Relaxed structures: AlB3P2Sb2

In AlB3P2Sb2, one B atom in 12 (next to 2 P and 2 Sb) was replaced by Si, Zn or Ge. All runs used one cell of 32 atoms, in which the atoms and the lattice relaxed.

Si substituting for B (next to 2 P and 2 Sb) in AlB3P2Sb2 (Cmm2), 1 in 12, relaxed in r2SCAN (VASP):
32
Lattice="-7.3681 0.0474 -5.1704 7.3681 -0.0474 -5.1704 0.0495 -7.3507 5.1704" pbc="T T T"
B -2.002 -1.794 -7.582
Si 1.854 -1.85 -7.437
P -0.32 -1.612 -6.463
Al 0.029 -3.653 -5.437
Al -3.673 -0.003 -5.378
Al 3.68 -0.046 -5.437
Sb 1.769 -7.225 -3.86
Sb -5.378 -3.777 -3.86
Sb -1.753 -7.318 -3.799
Sb -1.857 -3.684 -3.799
Sb 1.96 -3.64 -3.832
Sb 1.749 -0.059 -3.832
Sb 5.495 -3.709 -3.733
Sb -1.786 0.01 -3.733
B -5.46 -5.542 -2.441
B -1.805 -5.501 -2.423
B 1.85 -5.46 -2.441
B 5.563 -5.549 -2.41
B -1.658 -1.858 -2.412
B 1.854 -1.85 -2.417
P 0.006 -5.645 -1.353
P -3.616 -5.357 -1.353
P 3.713 -5.373 -1.382
P 3.622 -2.029 -1.368
P 0.087 -1.67 -1.368
P -3.339 -2.04 -1.293
B 3.732 -3.718 -0.187
Al 0.014 -3.649 -0.207
B -0.04 -7.305 -0.13
B -3.57 -3.697 -0.13
P 0.046 -5.677 3.789
B 0.026 -7.332 4.984

Si substituting for B (next to 2 P and 2 Sb) in AlB3P2Sb2 (Cmm2), 1 in 12, relaxed in PBEsol (VASP):
32
Lattice="-7.3105 0.0614 -5.1422 7.3105 -0.0614 -5.1422 0.0631 -7.333 5.1422" pbc="T T T"
B -2.003 -1.775 -7.545
Si 1.843 -1.849 -7.348
P -0.351 -1.569 -6.423
Al 0.052 -3.629 -5.456
Al 3.635 -0.068 -5.456
Al -3.647 -0.003 -5.361
Sb -1.743 -7.29 -3.788
Sb 1.764 -7.214 -3.823
Sb -5.325 -3.755 -3.823
Sb -1.818 -3.679 -3.788
Sb 1.953 -3.633 -3.815
Sb 1.734 -0.064 -3.815
Sb 5.467 -3.711 -3.695
Sb -1.781 0.014 -3.695
B -5.399 -5.524 -2.42
B -1.78 -5.484 -2.406
B 5.53 -5.546 -2.375
B 1.839 -5.445 -2.42
B -1.62 -1.861 -2.403
B 1.843 -1.849 -2.402
P 0.014 -5.636 -1.352
P -3.575 -5.333 -1.352
P 3.684 -5.35 -1.379
P 3.588 -2.049 -1.363
P 0.099 -1.649 -1.363
P -3.273 -2.067 -1.281
B 3.713 -3.715 -0.184
Al 0.024 -3.633 -0.218
B -0.037 -7.271 -0.125
B -3.523 -3.698 -0.125
P 0.066 -5.681 3.763
B 0.037 -7.315 4.959

Zn substituting for B (next to 2 P and 2 Sb) in AlB3P2Sb2 (Cmm2), 1 in 12, relaxed in r2SCAN (VASP):
32
Lattice="-7.2033 0.0799 -5.2442 7.2033 -0.0799 -5.2442 0.0821 -7.3904 5.2442" pbc="T T T"
B -1.898 -1.796 -7.682
Zn 1.821 -1.868 -7.59
P -0.276 -1.596 -6.499
Al 0.053 -3.657 -5.542
Al 3.59 -0.079 -5.542
Al -3.629 0.015 -5.471
Sb 1.723 -7.276 -3.904
Sb -5.201 -3.77 -3.904
Sb 1.933 -3.674 -3.862
Sb 1.71 -0.062 -3.862
Sb -1.688 -7.347 -3.836
Sb 5.429 -3.757 -3.763
Sb -1.79 -3.699 -3.836
B 5.464 -5.603 -2.453
B -5.309 -5.55 -2.498
B -1.739 -5.523 -2.461
B 1.83 -5.496 -2.498
B 1.821 -1.868 -2.464
B -1.662 -1.859 -2.437
P 0.026 -5.667 -1.372
P -3.504 -5.379 -1.372
P 3.665 -5.437 -1.418
P 3.566 -2.065 -1.379
P 0.077 -1.67 -1.379
P -3.285 -2.059 -1.254
B 3.672 -3.794 -0.23
Al 0.068 -3.67 -0.227
B -0.035 -7.332 -0.124
B -3.443 -3.713 -0.124
Sb -1.704 -7.368 1.481
P 0.06 -5.689 3.826
B 0.053 -7.331 5.014

Zn substituting for B (next to 2 P and 2 Sb) in AlB3P2Sb2 (Cmm2), 1 in 12, relaxed in PBEsol (VASP):
32
Lattice="-7.1445 0.093 -5.2142 7.1445 -0.093 -5.2142 0.095 -7.3773 5.2142" pbc="T T T"
B -1.891 -1.781 -7.642
Zn 1.81 -1.868 -7.515
P -0.292 -1.558 -6.457
Al 0.08 -3.636 -5.557
Al 3.54 -0.099 -5.557
Al -3.605 0.014 -5.455
Sb 1.717 -7.267 -3.864
Sb -5.147 -3.753 -3.864
Sb -1.681 -7.327 -3.824
Sb -1.749 -3.692 -3.824
Sb 1.926 -3.67 -3.839
Sb 1.693 -0.065 -3.839
Sb 5.404 -3.76 -3.725
B -5.251 -5.536 -2.475
B 1.821 -5.483 -2.475
B 5.43 -5.603 -2.423
B -1.715 -5.51 -2.448
B -1.634 -1.861 -2.428
B 1.81 -1.868 -2.447
P 0.034 -5.66 -1.369
P -3.464 -5.359 -1.369
P 3.638 -5.418 -1.413
P 3.536 -2.085 -1.374
P 0.083 -1.65 -1.374
P -3.233 -2.085 -1.243
B 3.657 -3.791 -0.223
Al 0.08 -3.656 -0.241
B -0.033 -7.299 -0.115
B -3.397 -3.721 -0.115
Sb -1.689 -7.352 1.489
P 0.077 -5.694 3.801
B 0.058 -7.322 4.991

Ge substituting for B (next to 2 P and 2 Sb) in AlB3P2Sb2 (Cmm2), 1 in 12, relaxed in r2SCAN (VASP):
32
Lattice="-7.3878 0.0636 -5.1825 7.3878 -0.0636 -5.1825 0.0661 -7.3582 5.1825" pbc="T T T"
B -2.026 -1.785 -7.595
Ge 1.863 -1.855 -7.447
P -0.402 -1.605 -6.435
Al 0.032 -3.652 -5.45
Al 3.695 -0.059 -5.45
Al -3.687 -0.001 -5.382
Sb 1.77 -7.207 -3.898
Sb 1.982 -3.639 -3.854
Sb 1.745 -0.072 -3.854
Sb -1.745 -7.314 -3.806
Sb -1.85 -3.691 -3.806
Sb 5.527 -3.725 -3.729
Sb -1.8 0.014 -3.729
B -5.456 -5.544 -2.461
B 1.861 -5.461 -2.461
B 5.59 -5.566 -2.414
B -1.797 -5.503 -2.424
B -1.635 -1.863 -2.413
B 1.863 -1.855 -2.427
P 0.011 -5.641 -1.355
P -3.606 -5.365 -1.355
P 3.736 -5.393 -1.394
P 3.623 -2.04 -1.373
P 0.104 -1.671 -1.373
P -3.259 -2.042 -1.252
B 3.758 -3.741 -0.201
Al 0.026 -3.647 -0.2
B -0.05 -7.303 -0.126
B -3.544 -3.702 -0.126
Sb 2.023 -3.862 1.284
P 0.057 -5.676 3.788
B 0.036 -7.328 4.981

Ge substituting for B (next to 2 P and 2 Sb) in AlB3P2Sb2 (Cmm2), 1 in 12, relaxed in PBEsol (VASP):
32
Lattice="-7.3401 0.0824 -5.1484 7.3401 -0.0824 -5.1484 0.0845 -7.3359 5.1484" pbc="T T T"
B -2.041 -1.759 -7.555
Ge 1.856 -1.855 -7.314
P -0.453 -1.559 -6.386
Al 0.06 -3.618 -5.47
Al 3.653 -0.091 -5.47
Al -3.672 -0.003 -5.348
Sb -1.733 -7.278 -3.797
Sb 1.765 -7.202 -3.848
Sb -5.308 -3.761 -3.848
Sb -1.81 -3.685 -3.797
Sb 1.983 -3.632 -3.838
Sb 1.73 -0.077 -3.838
Sb 5.506 -3.727 -3.686
Sb -1.794 0.018 -3.686
B 5.568 -5.564 -2.375
B -5.397 -5.52 -2.439
B -1.772 -5.481 -2.404
B 1.854 -5.443 -2.439
B -1.587 -1.868 -2.407
B 1.856 -1.855 -2.412
P 0.024 -5.621 -1.351
P 3.711 -5.371 -1.391
P -3.568 -5.342 -1.351
P 3.589 -2.058 -1.37
P 0.123 -1.651 -1.37
P -3.175 -2.068 -1.238
B 3.744 -3.738 -0.201
Al 0.044 -3.624 -0.2
B -0.044 -7.259 -0.125
B -3.499 -3.704 -0.125
P 0.086 -5.675 3.757
B 0.053 -7.308 4.948
